RuNiAg2 (Fm-3m)

RuNiAg2 was modelled from RuNiAl2 (Fm-3m; itself made from NiAl by substitution) by replacing Al by Ag.

PBEsol: plane-wave DFT (VASP), gave the structure
PET-OMat-S: machine-learned potential, relaxed for itself
LDA: plane-wave DFT (GPAW), at the PBEsol geometry
LDA (VWN): all-electron DFT (FLEUR), at the PBEsol geometry

Computing times, on virtual CPUs of a shared Intel Xeon server
Method | k-points | One run
PBEsol (VASP) | 11×11×11 | not given
LDA (GPAW) | 11×11×11 | 2 min on 2 CPUs
LDA (VWN) (FLEUR) | 11×11×11 | not given
PET-OMat-S | n/a | under 1 s on 1 CPU
One run is the wall time to compute the 4-atom cell from scratch, at fixed geometry with those k-points, plus any analysis of its bands, orbitals and charges, which differs between methods.

A machine-learned potential finds that this structure, once disturbed, distorts and gains at least 135 meV per atom. The Fermi velocity is from interpolated bands, which at times puts it 10 to 20% too low. The density of states is a broadened average over interpolated bands, and can be 20% or more from the value at the Fermi level itself. Bulk RuNiAg2 was computed with parallel spins. At its relaxed geometry under PBEsol, the lower of two antiparallel starts ends about 100 meV per magnetic atom higher, and no other order was tried.

Formation energy (eV/atom): PBEsol gives 0.649, PET-OMat-S gives 0.638
Spin moment per atom (μB): PBEsol gives 0.58, LDA gives 0.56, LDA (VWN) gives 0.56
Volume per atom (Å³): PBEsol gives 14.55, PET-OMat-S gives 15.32
Density of states at E_F (states/eV per atom): PBEsol gives 0.67, LDA gives 0.75, LDA (VWN) gives 0.75
Mean Fermi velocity (10⁵ m/s): PBEsol gives 2.9, LDA gives 2.6, LDA (VWN) gives 2.6

It has no band gap in PBEsol, and the states at the Fermi level are mainly Ru d and Ni d.

At 0 K, PBEsol finds almost no stiffness against one strain. In PBEsol it is unstable against its elements.

Cubic, Fm-3m (No. 225), with a = 6.152 Å
Ag 8c (1/4, 1/4, 1/4)
Ni 4a (0, 0, 0)
Ru 4b (0, 0, 1/2)